Relaxed structures: InYAl2N4

The amount of C in InYAl2N4 was varied, by putting it in place of one N atom in cells of 32, 16 and 8 atoms. In each cell the atoms and the lattice relaxed.

C substituting for N in InYAl2N4 (P-42m), 6.25% C, spin-polarized, relaxed in PBEsol:
32
Lattice="4.6826 4.6826 -4.8998 4.6936 -4.7224 4.8719 4.7224 -4.6936 -4.8719" pbc="T T T"
C 8.124 -1.292 -6.399
Y 9.408 -4.672 -4.887
Y 9.348 -0.068 -4.923
Y 4.744 -0.008 -4.887
Y 4.728 -4.688 -4.832
In 7.048 -2.368 -4.821
N 5.951 -5.907 -3.456
N 10.579 -5.902 -3.475
N 3.509 -3.465 -3.456
N 10.557 -1.203 -3.483
N 8.213 1.141 -3.483
N 3.514 1.163 -3.475
N 8.211 -3.54 -3.416
N 5.876 -1.205 -3.416
Al 11.692 -4.641 -2.494
Al 4.775 2.276 -2.494
Al 7.071 -4.718 -2.426
Al 9.377 -2.352 -2.444
Al 4.698 -2.345 -2.426
Al 7.064 -0.039 -2.444
N 10.558 -3.493 -1.456
N 5.923 1.142 -1.456
N 8.241 -5.902 -1.435
N 5.868 -3.548 -1.43
N 3.514 -1.175 -1.435
N 8.206 -1.21 -1.426
In 7.07 -7.028 -0.007
In 7.034 -2.382 -0.011
In 2.388 -2.346 -0.007
Al 7.039 -4.717 2.43
Al 4.699 -2.377 2.43
N 5.867 -3.549 3.444

C substituting for N in InYAl2N4 (P-42m), 12.5% C, spin-polarized, relaxed in PBEsol:
16
Lattice="4.7437 -4.7437 0 -4.6613 -4.6613 0.0614 -0.0094 4.7343 -4.9087" pbc="T T T"
In -2.269 -2.269 -4.837
In 2.4 -2.343 -4.832
Y 0.073 0.073 -4.836
N -1.13 -3.502 -3.436
N 1.232 -1.184 -3.433
N -3.502 -1.13 -3.436
N -1.184 1.232 -3.433
Al 0.078 -7.024 -2.375
Al -2.28 -4.666 -2.375
Al 2.371 -4.635 -2.448
Al 0.109 -2.373 -2.448
C -1.261 -1.261 -1.485
N -1.098 -5.842 -1.361
N -3.494 -3.494 -1.388
N 1.243 -3.501 -1.41
Y -0.036 -0.036 -0.03

C substituting for N in InYAl2N4 (P-42m), 25% C, spin-polarized, relaxed in PBEsol:
8
Lattice="-0.085 4.726 -0.0602 4.726 -0.085 -0.0602 0.0625 0.0625 -4.9013" pbc="T T T"
Y 0.068 0.068 -4.887
In 2.41 2.41 -4.904
N 3.549 1.166 -3.532
N 1.166 3.549 -3.532
Al 2.369 0.062 -2.487
Al 0.062 2.369 -2.487
C 3.426 3.426 -1.573
N 1.185 1.185 -1.466
